Relaxed structures: Na5HF4

Biaxial strain was applied to Na5HF4 in the (010) plane. Positive strain is tensile. Indices refer to the conventional cell of the ordered crystal (C2/m). On the cubic axes of the simpler crystal in which H and F aren't told apart, (010) is of the type {110}. The atoms and the rest of the lattice relaxed, so that the only stress is the imposed one.

Na5HF4 (C2/m), relaxed in HSE06 (VASP):
{"group": "C2/m", "cell": {"a": 10.951, "b": 3.302, "c": 8.088, "beta": 119.52}, "sites": [["F", "4i", 0.1, 0.5, 0.9014], ["F", "4i", 0.1998, 0, 0.2989], ["H", "2c", 0, 0, 0.5], ["Na", "2a", 0, 0, 0], ["Na", "4i", 0.1017, 0.5, 0.3976], ["Na", "4i", 0.2008, 0, 0.8021]]}

Na5HF4 (C2/m), relaxed in PBEsol (GPAW):
{"group": "C2/m", "cell": {"a": 10.92, "b": 3.296, "c": 8.066, "beta": 119.5}, "sites": [["F", "4i", 0.0999, 0.5, 0.9012], ["F", "4i", 0.1999, 0, 0.2989], ["H", "2c", 0, 0, 0.5], ["Na", "2a", 0, 0, 0], ["Na", "4i", 0.1017, 0.5, 0.3978], ["Na", "4i", 0.2006, 0, 0.802]]}

Na5HF4 (C2/m), -0.5% biaxial strain in the (010) plane, relaxed in HSE06 (VASP):
{"group": "C2/m", "cell": {"a": 10.897, "b": 3.312, "c": 8.048, "beta": 119.52}, "sites": [["F", "4i", 0.1, 0.5, 0.9013], ["F", "4i", 0.1999, 0, 0.2989], ["H", "2c", 0, 0, 0.5], ["Na", "2a", 0, 0, 0], ["Na", "4i", 0.1017, 0.5, 0.3977], ["Na", "4i", 0.2006, 0, 0.8019]]}

Na5HF4 (C2/m), -0.5% biaxial strain in the (010) plane, relaxed in PBEsol (GPAW):
{"group": "C2/m", "cell": {"a": 10.866, "b": 3.306, "c": 8.026, "beta": 119.5}, "sites": [["F", "4i", 0.0999, 0.5, 0.9011], ["F", "4i", 0.2, 0, 0.2989], ["H", "2c", 0, 0, 0.5], ["Na", "2a", 0, 0, 0], ["Na", "4i", 0.1017, 0.5, 0.3979], ["Na", "4i", 0.2005, 0, 0.8018]]}

Na5HF4 (C2/m), -0.5% biaxial strain in the (010) plane, relaxed in r2SCAN (VASP):
{"group": "C2/m", "cell": {"a": 10.754, "b": 3.268, "c": 7.944, "beta": 119.51}, "sites": [["F", "4i", 0.0999, 0.5, 0.9014], ["F", "4i", 0.2, 0, 0.2985], ["H", "2c", 0, 0, 0.5], ["Na", "2a", 0, 0, 0], ["Na", "4i", 0.1017, 0.5, 0.3973], ["Na", "4i", 0.2007, 0, 0.8025]]}

Na5HF4 (C2/m), +0.5% biaxial strain in the (010) plane, relaxed in HSE06 (VASP):
{"group": "C2/m", "cell": {"a": 11.006, "b": 3.293, "c": 8.129, "beta": 119.52}, "sites": [["F", "4i", 0.1001, 0.5, 0.9015], ["F", "4i", 0.1997, 0, 0.2988], ["H", "2c", 0, 0, 0.5], ["Na", "2a", 0, 0, 0], ["Na", "4i", 0.1017, 0.5, 0.3975], ["Na", "4i", 0.201, 0, 0.8023]]}

Na5HF4 (C2/m), +0.5% biaxial strain in the (010) plane, relaxed in PBEsol (GPAW):
{"group": "C2/m", "cell": {"a": 10.975, "b": 3.286, "c": 8.106, "beta": 119.5}, "sites": [["F", "4i", 0.1, 0.5, 0.9012], ["F", "4i", 0.1999, 0, 0.2988], ["H", "2c", 0, 0, 0.5], ["Na", "2a", 0, 0, 0], ["Na", "4i", 0.1017, 0.5, 0.3978], ["Na", "4i", 0.2008, 0, 0.8022]]}

Na5HF4 (C2/m), +0.5% biaxial strain in the (010) plane, relaxed in r2SCAN (VASP):
{"group": "C2/m", "cell": {"a": 10.862, "b": 3.25, "c": 8.024, "beta": 119.51}, "sites": [["F", "4i", 0.1, 0.5, 0.9015], ["F", "4i", 0.1998, 0, 0.2983], ["H", "2c", 0, 0, 0.5], ["Na", "2a", 0, 0, 0], ["Na", "4i", 0.1018, 0.5, 0.3973], ["Na", "4i", 0.2013, 0, 0.8033]]}

Na5HF4 (C2/m), +1% biaxial strain in the (010) plane, relaxed in HSE06 (VASP):
{"group": "C2/m", "cell": {"a": 11.061, "b": 3.284, "c": 8.169, "beta": 119.52}, "sites": [["F", "4i", 0.1001, 0.5, 0.9016], ["F", "4i", 0.1997, 0, 0.2987], ["H", "2c", 0, 0, 0.5], ["Na", "2a", 0, 0, 0], ["Na", "4i", 0.1017, 0.5, 0.3973], ["Na", "4i", 0.2011, 0, 0.8025]]}

Na5HF4 (C2/m), +1% biaxial strain in the (010) plane, relaxed in PBEsol (GPAW):
{"group": "C2/m", "cell": {"a": 11.03, "b": 3.276, "c": 8.147, "beta": 119.5}, "sites": [["F", "4i", 0.1, 0.5, 0.9013], ["F", "4i", 0.1998, 0, 0.2987], ["H", "2c", 0, 0, 0.5], ["Na", "2a", 0, 0, 0], ["Na", "4i", 0.1017, 0.5, 0.3977], ["Na", "4i", 0.201, 0, 0.8025]]}

Na5HF4 (C2/m), +1% biaxial strain in the (010) plane, relaxed in r2SCAN (VASP):
{"group": "C2/m", "cell": {"a": 10.916, "b": 3.241, "c": 8.064, "beta": 119.51}, "sites": [["F", "4i", 0.1, 0.5, 0.9017], ["F", "4i", 0.1999, 0, 0.2982], ["H", "2c", 0, 0, 0.5], ["Na", "2a", 0, 0, 0], ["Na", "4i", 0.1021, 0.5, 0.3971], ["Na", "4i", 0.2011, 0, 0.8033]]}

Na5HF4 (C2/m), +1% biaxial strain in the (010) plane, other dimensions held, relaxed in HSE06 (VASP):
{"group": "C2/m", "cell": {"a": 11.061, "b": 3.303, "c": 8.169, "beta": 119.52}, "sites": [["F", "4i", 0.1001, 0.5, 0.9017], ["F", "4i", 0.1996, 0, 0.2987], ["H", "2c", 0, 0, 0.5], ["Na", "2a", 0, 0, 0], ["Na", "4i", 0.1018, 0.5, 0.3973], ["Na", "4i", 0.2011, 0, 0.8026]]}

Na5HF4 (C2/m), +1% biaxial strain in the (010) plane, other dimensions held, relaxed in PBEsol (GPAW):
{"group": "C2/m", "cell": {"a": 11.03, "b": 3.296, "c": 8.147, "beta": 119.5}, "sites": [["F", "4i", 0.1, 0.5, 0.9013], ["F", "4i", 0.1998, 0, 0.2987], ["H", "2c", 0, 0, 0.5], ["Na", "2a", 0, 0, 0], ["Na", "4i", 0.1019, 0.5, 0.3975], ["Na", "4i", 0.201, 0, 0.8025]]}

Na5HF4 (C2/m), +1% biaxial strain in the (010) plane, other dimensions held, relaxed in r2SCAN (VASP):
{"group": "C2/m", "cell": {"a": 10.916, "b": 3.26, "c": 8.064, "beta": 119.51}, "sites": [["F", "4i", 0.1001, 0.5, 0.9017], ["F", "4i", 0.1997, 0, 0.2982], ["H", "2c", 0, 0, 0.5], ["Na", "2a", 0, 0, 0], ["Na", "4i", 0.1017, 0.5, 0.397], ["Na", "4i", 0.2015, 0, 0.8034]]}
